Relaxed structures: MoSi4C5

In MoSi4C5, one C atom in 20 (site 3 of 5) was replaced by N or As. All runs used one cell of 40 atoms, in which the atoms and the lattice relaxed.

MoSi4C5 (P3m1), relaxed in r2SCAN (VASP):
{"group": "P3m1", "cell": {"a": 3.092, "c": 13.099}, "sites": [["C", "1a", 0, 0, 0.3657], ["C", "1b", "1/3", "2/3", 0.5572], ["C", "1b", "1/3", "2/3", 0.9419], ["C", "1c", "2/3", "1/3", 0.1333], ["C", "1c", "2/3", "1/3", 0.7496], ["Mo", "1a", 0, 0, 0.2038], ["Si", "1b", "1/3", "2/3", 0.4109], ["Si", "1b", "1/3", "2/3", 0.796], ["Si", "1c", "2/3", "1/3", 0.6036], ["Si", "1c", "2/3", "1/3", 0.988]]}

MoSi4C5 (P3m1), relaxed in PBE (VASP):
{"group": "P3m1", "cell": {"a": 3.104, "c": 13.167}, "sites": [["C", "1a", 0, 0, 0.6348], ["C", "1b", "1/3", "2/3", 0.0581], ["C", "1b", "1/3", "2/3", 0.4429], ["C", "1c", "2/3", "1/3", 0.2505], ["C", "1c", "2/3", "1/3", 0.8666], ["Mo", "1a", 0, 0, 0.7958], ["Si", "1b", "1/3", "2/3", 0.2039], ["Si", "1b", "1/3", "2/3", 0.5892], ["Si", "1c", "2/3", "1/3", 0.0118], ["Si", "1c", "2/3", "1/3", 0.3964]]}

N substituting for C (site 3 of 5) in MoSi4C5 (P3m1), 1 in 20, relaxed in r2SCAN (VASP):
{"group": "P3m1", "cell": {"a": 6.167, "c": 13.104}, "sites": [["C", "1a", 0, 0, 0.7501], ["C", "1b", "1/3", "2/3", 0.5568], ["C", "1b", "1/3", "2/3", 0.9422], ["C", "1c", "2/3", "1/3", 0.3673], ["C", "3d", 0.0002, 0.5001, 0.7497], ["C", "3d", 0.1662, 0.3324, 0.3655], ["C", "3d", 0.3333, 0.1666, 0.5576], ["C", "3d", 0.3336, 0.1668, 0.9422], ["C", "3d", 0.5029, 0.0057, 0.1341], ["Mo", "1c", "2/3", "1/3", 0.2075], ["Mo", "3d", 0.1633, 0.3267, 0.2032], ["N", "1a", 0, 0, 0.1206], ["Si", "1a", 0, 0, 0.6042], ["Si", "1a", 0, 0, 0.9856], ["Si", "1b", "1/3", "2/3", 0.4099], ["Si", "1b", "1/3", "2/3", 0.7966], ["Si", "3d", 0.0002, 0.5001, 0.989], ["Si", "3d", 0.0003, 0.5002, 0.6039], ["Si", "3d", 0.3313, 0.1657, 0.4116], ["Si", "3d", 0.3339, 0.1669, 0.7963]]}

N substituting for C (site 3 of 5) in MoSi4C5 (P3m1), 1 in 20, relaxed in PBE (VASP):
{"group": "P3m1", "cell": {"a": 6.195, "c": 13.167}, "sites": [["C", "1a", 0, 0, 0.75], ["C", "1b", "1/3", "2/3", 0.5568], ["C", "1b", "1/3", "2/3", 0.9421], ["C", "1c", "2/3", "1/3", 0.3665], ["C", "3d", 0.0001, 0.5001, 0.7498], ["C", "3d", 0.1663, 0.3326, 0.365], ["C", "3d", 0.3333, 0.1666, 0.5575], ["C", "3d", 0.3334, 0.1667, 0.9423], ["C", "3d", 0.5022, 0.0044, 0.134], ["Mo", "1c", "2/3", "1/3", 0.207], ["Mo", "3d", 0.1639, 0.3278, 0.2036], ["N", "1a", 0, 0, 0.1224], ["Si", "1a", 0, 0, 0.6041], ["Si", "1a", 0, 0, 0.9864], ["Si", "1b", "1/3", "2/3", 0.4098], ["Si", "1b", "1/3", "2/3", 0.7966], ["Si", "3d", 0.0003, 0.5001, 0.9891], ["Si", "3d", 0.0003, 0.5002, 0.6038], ["Si", "3d", 0.3317, 0.1658, 0.4113], ["Si", "3d", 0.3337, 0.1668, 0.7964]]}

As substituting for C (site 3 of 5) in MoSi4C5 (P3m1), 1 in 20, relaxed in r2SCAN (VASP):
{"group": "P3m1", "cell": {"a": 6.216, "c": 13.382}, "sites": [["As", "1a", 0, 0, 0.1344], ["C", "1a", 0, 0, 0.7474], ["C", "1b", "1/3", "2/3", 0.5602], ["C", "1b", "1/3", "2/3", 0.9387], ["C", "1c", "2/3", "1/3", 0.3661], ["C", "3d", 0.0009, 0.5004, 0.747], ["C", "3d", 0.1666, 0.3332, 0.3749], ["C", "3d", 0.3343, 0.1672, 0.5586], ["C", "3d", 0.3375, 0.1688, 0.9343], ["C", "3d", 0.5065, 0.013, 0.1261], ["Mo", "1c", "2/3", "1/3", 0.196], ["Mo", "3d", 0.1991, 0.3983, 0.2215], ["Si", "1a", 0, 0, 0.6036], ["Si", "1a", 0, 0, 0.9661], ["Si", "1b", "1/3", "2/3", 0.4184], ["Si", "1b", "1/3", "2/3", 0.7945], ["Si", "3d", 0.0003, 0.5002, 0.6046], ["Si", "3d", 0.3362, 0.1681, 0.7919], ["Si", "3d", 0.3378, 0.1689, 0.4147], ["Si", "3d", 0.5005, 0.0009, 0.9846]]}

As substituting for C (site 3 of 5) in MoSi4C5 (P3m1), 1 in 20, relaxed in PBE (VASP):
{"group": "P3m1", "cell": {"a": 6.244, "c": 13.441}, "sites": [["As", "1a", 0, 0, 0.1338], ["C", "1a", 0, 0, 0.7476], ["C", "1b", "1/3", "2/3", 0.56], ["C", "1b", "1/3", "2/3", 0.9391], ["C", "1c", "2/3", "1/3", 0.3659], ["C", "3d", 0.0011, 0.5005, 0.7469], ["C", "3d", 0.1665, 0.3331, 0.3745], ["C", "3d", 0.3342, 0.1671, 0.5585], ["C", "3d", 0.3381, 0.1691, 0.9344], ["C", "3d", 0.5067, 0.0135, 0.1268], ["Mo", "1c", "2/3", "1/3", 0.1974], ["Mo", "3d", 0.1986, 0.3972, 0.2216], ["Si", "1a", 0, 0, 0.6036], ["Si", "1a", 0, 0, 0.9648], ["Si", "1b", "1/3", "2/3", 0.4179], ["Si", "1b", "1/3", "2/3", 0.7947], ["Si", "3d", 0.0004, 0.5002, 0.6043], ["Si", "3d", 0.3366, 0.1683, 0.7919], ["Si", "3d", 0.3377, 0.1689, 0.4144], ["Si", "3d", 0.5005, 0.0009, 0.9852]]}
